Cubic AlPb2PS6 from first principles

AlPb2PS6 was derived from ScPb2AsS6 (Fm-3m; itself made from ScPb2TaO6 by substitution) by replacing As by P, then replacing Sc by Al.

VASP relaxed the cell in PBEsol, with PBE PAW potentials (Al, P, S, Pb_d), a 450 eV cutoff, Gaussian smearing of 0.1 eV. A copy was also relaxed with the machine-learned potential PET-MAD-S 1.6.

Computing times, on virtual CPUs of a shared server
Method | k-points | One run
PBEsol (VASP) | 6×6×6 | 95 s on 1 CPU
PET-MAD-S 1.6 | n/a | under 1 s on 1 CPU
One run is the wall time to compute the 10-atom cell from scratch, at fixed geometry with those k-points, plus any analysis of its bands, orbitals and charges, which differs between methods.

A machine-learned potential finds that this structure, once disturbed, distorts and gains at least 319 meV per atom. The density of states is a broadened average over interpolated bands, and can be 20% or more from the value at the Fermi level itself. The formation energy's elemental references include orthorhombic P and the S8 molecule.

The crystal is cubic (Fm-3m). Its primitive cell in fractional coordinates:
a, b, c = 6.519, 6.519, 6.519 Å; α, β, γ = 60°, 60°, 60°
S 0.2554 0.2554 0.7446
S 0.7446 0.7446 0.2554
S 0.7446 0.2554 0.7446
S 0.2554 0.7446 0.2554
S 0.2554 0.7446 0.7446
S 0.7446 0.2554 0.2554
Al 0 0 0
P 0.5 0.5 0.5
Pb 0.25 0.25 0.25
Pb 0.75 0.75 0.75

Formation energy (eV/atom): PBEsol gives −0.234, PET-MAD-S 1.6 gives −0.277
Volume per atom (Å³): PBEsol gives 19.59, PET-MAD-S 1.6 gives 20.24
Density of states at E_F (states/eV per atom): PBEsol gives 0.58
Highest phonon at Γ (cm⁻¹): PBEsol gives 375, PET-MAD-S 1.6 gives 369

It has no band gap in PBEsol, and the states at the Fermi level are mainly S p.

At 0 K, PBEsol finds it unstable, with imaginary vibration at the zone centre (down to 162i cm⁻¹).